Computed properties of Cu5ZnO6 (P-3m1)

This crystal was modelled from Mg5ZnO6 (P-3m1; itself made from MgO by substitution) by replacing Mg by Cu.

How was it computed?
VASP relaxed the cell in PBEsol, with PBE PAW potentials (O, Cu, Zn), a 520 eV cutoff, Gaussian smearing of 0.1 eV. A copy was also relaxed with the machine-learned potential SevenNet-0.

Computing times, on virtual CPUs of a shared server
Method | k-points | One run
PBEsol (VASP) | 13×13×2 | 3.3 min on 2 CPUs
SevenNet-0 | n/a | under 1 s on 1 CPU
One run is the wall time to compute the 12-atom cell from scratch, at fixed geometry with those k-points, plus any analysis of its bands, orbitals and charges, which differs between methods.

A machine-learned potential finds that this structure, once disturbed, distorts and gains at least 132 meV per atom. The density of states is a broadened average over interpolated bands, and can be 20% or more from the value at the Fermi level itself.

Where are the atoms?
The crystal is trigonal (P-3m1). Its primitive cell in fractional coordinates:
a, b, c = 2.969, 2.969, 14.516 Å; α, β, γ = 90°, 90°, 120°
O 0.6667 0.3333 0.0834
O 0.3333 0.6667 0.9166
O 0 0 0.7533
O 0.6667 0.3333 0.5848
O 0.3333 0.6667 0.4152
O 0 0 0.2467
Cu 0.3333 0.6667 0.1652
Cu 0 0 0
Cu 0.6667 0.3333 0.8348
Cu 0.3333 0.6667 0.6696
Cu 0.6667 0.3333 0.3304
Zn 0 0 0.5

What is known of its stability?
At 0 K, SevenNet-0 finds it unstable, with imaginary vibration at the zone centre (down to 230i cm⁻¹).

What does the calculation predict?
Property | Method and value
Formation energy (eV/atom) | PBEsol gives −0.633, SevenNet-0 gives −0.576
Volume per atom (Å³) | PBEsol gives 9.24, SevenNet-0 gives 9.67
Density of states within 0.4 eV of E_F (states/eV per atom) | PBEsol gives 0.69

It has no band gap in PBEsol, and the states at the Fermi level are mainly Cu d and O p.